Relaxed structures: TlGaF6

In TlGaF6, every Tl atom was replaced by Al or Lu. Each began in the structure of TlGaF6, and the atoms and the lattice relaxed within its symmetry.

TlGaF6 (R-3), relaxed in WC (SIESTA):
{"group": "R-3", "cell": {"a": 5.063, "c": 14.114}, "sites": [["F", "18f", 0.0118, 0.6975, 0.4222], ["Ga", "3b", 0, 0, 0.5], ["Tl", "3a", 0, 0, 0]]}

AlGaF6 (R-3), relaxed in r2SCAN (our DFT code):
{"group": "R-3", "cell": {"a": 4.903, "c": 12.794}, "sites": [["Al", "3a", 0, 0, 0], ["F", "18f", 0.0082, 0.3985, 0.7481], ["Ga", "3b", 0, 0, 0.5]]}

AlGaF6 (R-3), relaxed in HSE06 (VASP):
{"group": "R-3", "cell": {"a": 5.042, "c": 12.791}, "sites": [["Al", "3a", 0, 0, 0], ["F", "18f", 0.0084, 0.4235, 0.7481], ["Ga", "3b", 0, 0, 0.5]]}

AlGaF6 (R-3), relaxed in WC (SIESTA):
{"group": "R-3", "cell": {"a": 4.886, "c": 12.846}, "sites": [["Al", "3a", 0, 0, 0], ["F", "18f", 0.0088, 0.3862, 0.7481], ["Ga", "3b", 0, 0, 0.5]]}

LuGaF6 (R-3), relaxed in r2SCAN (our DFT code):
{"group": "R-3", "cell": {"a": 5.358, "c": 13.977}, "sites": [["F", "18f", 0.0231, 0.4104, 0.2449], ["Ga", "3b", 0, 0, 0.5], ["Lu", "3a", 0, 0, 0]]}

LuGaF6 (R-3), relaxed in PBEsol (our DFT code):
{"group": "R-3", "cell": {"a": 5.57, "c": 13.908}, "sites": [["F", "18f", 0.0201, 0.5697, 0.2453], ["Ga", "3b", 0, 0, 0.5], ["Lu", "3a", 0, 0, 0]]}

LuGaF6 (R-3), relaxed in r2SCAN+D3(BJ)-ATM (our DFT code):
{"group": "R-3", "cell": {"a": 5.236, "c": 14.04}, "sites": [["F", "18f", 0.0239, 0.3933, 0.2448], ["Ga", "3b", 0, 0, 0.5], ["Lu", "3a", 0, 0, 0]]}

LuGaF6 (R-3), relaxed in WC (SIESTA):
{"group": "R-3", "cell": {"a": 5.281, "c": 14.02}, "sites": [["F", "18f", 0.0214, 0.3943, 0.2455], ["Ga", "3b", 0, 0, 0.5], ["Lu", "3a", 0, 0, 0]]}
